Relaxed structures: AgBiMo2O8

In AgBiMo2O8, one Mo atom in 4 (site 1 of 2) was replaced by V, Nb or W. All runs used one cell of 24 atoms, in which the atoms and the lattice relaxed.

V substituting for Mo (site 1 of 2) in AgBiMo2O8 (I-4), 1 in 4, spin-polarized, relaxed in PBEsol:
24
Lattice="-2.5981 2.6055 -5.6459 -2.5981 2.6055 5.6459 5.2113 5.2261 0" pbc="T T T"
O -1.761 3.851 -4.666
O 1.85 6.507 -4.73
Ag 2.609 5.222 -2.713
O 1.212 7.031 -1.854
O -1.234 3.402 -1.834
O -3.876 4.434 -0.934
O 1.254 4.403 -0.949
O -1.313 5.995 -0.934
O 3.965 6.041 -0.949
Bi 2.657 2.669 -0.005
Mo -5.17 5.198 0.005
Mo -0.019 5.231 0.005
Bi 2.562 7.775 -0.005
O 0.771 6.543 0.916
O -0.83 3.973 0.98
O -3.407 3.953 1.843
O 1.823 4.035 1.841
O 3.395 6.409 1.841
O -1.782 6.476 1.843
Ag 0.004 2.609 2.707
Mo -2.594 5.215 2.812
V 2.609 5.222 2.821
O -1.356 4.422 3.812
O 1.409 6.019 3.792

W substituting for Mo (site 1 of 2) in AgBiMo2O8 (I-4), 1 in 4, relaxed in PBEsol:
24
Lattice="-2.635 2.6349 -5.6899 -2.635 2.6349 5.6899 5.2701 5.2699 0" pbc="T T T"
O -1.806 3.899 -4.745
O 1.798 6.651 -4.733
Mo 0 2.635 -2.846
Ag -2.635 5.27 -2.838
O -1.253 3.417 -1.846
O 1.264 7.124 -1.837
O -4.022 4.438 -0.955
O -1.248 6.102 -0.955
O 1.27 4.435 -0.946
O 4 6.104 -0.946
Bi -2.63 2.634 0
Bi 2.63 2.636 0
Mo 0.006 5.266 0
Mo 5.264 5.274 0
O -0.829 4.006 0.945
O 0.837 6.523 0.957
O -3.415 4.018 1.844
O 1.853 4.005 1.839
O -1.854 6.522 1.844
O 3.418 6.534 1.839
W 2.635 5.27 2.846
Ag 0 7.905 2.838
O -1.382 4.488 3.844
O 1.372 6.051 3.853
